Relaxed structures: W2S3Te

One point defect at a time was put into W2S3Te: W vacancy (next to 3 S and 3 Te); S-on-W antisite (next to 3 S and 3 Te). The perfect cell has 24 atoms. Its lattice was held, and the atoms relaxed.

A neutral W vacancy (next to 3 S and 3 Te) in W2S3Te (P3m1), 24-atom cell, relaxed in PBE+D3(BJ) (VASP):
{"group": "P3m1", "cell": {"a": 6.468, "c": 12.525}, "sites": [["S", "1a", 0, 0, 0.6179], ["S", "1a", 0, 0, 0.8637], ["S", "1b", "1/3", "2/3", 0.3871], ["S", "3d", 0.0016, 0.5008, 0.864], ["S", "3d", 0.3066, 0.1533, 0.3882], ["S", "3d", 0.5005, 0.001, 0.6167], ["Te", "1b", "1/3", "2/3", 0.1355], ["Te", "3d", 0.3315, 0.1657, 0.1056], ["W", "1b", "1/3", "2/3", 0.7396], ["W", "3d", 0.3338, 0.1669, 0.7407], ["W", "3d", 0.5174, 0.0348, 0.2809]]}

A neutral S-on-W antisite (next to 3 S and 3 Te) in W2S3Te (P3m1), 24-atom cell, relaxed in PBE+D3(BJ) (VASP):
{"group": "P3m1", "cell": {"a": 6.468, "c": 12.525}, "sites": [["S", "1a", 0, 0, 0.3227], ["S", "1a", 0, 0, 0.6178], ["S", "1a", 0, 0, 0.8643], ["S", "1b", "1/3", "2/3", 0.3843], ["S", "3d", 0, 0.5, 0.8649], ["S", "3d", 0.0002, 0.5001, 0.618], ["S", "3d", 0.3508, 0.1754, 0.3921], ["Te", "1b", "1/3", "2/3", 0.1105], ["Te", "3d", 0.3314, 0.1657, 0.1048], ["W", "1b", "1/3", "2/3", 0.7414], ["W", "3d", 0.0006, 0.5003, 0.2651], ["W", "3d", 0.3337, 0.1668, 0.7413]]}
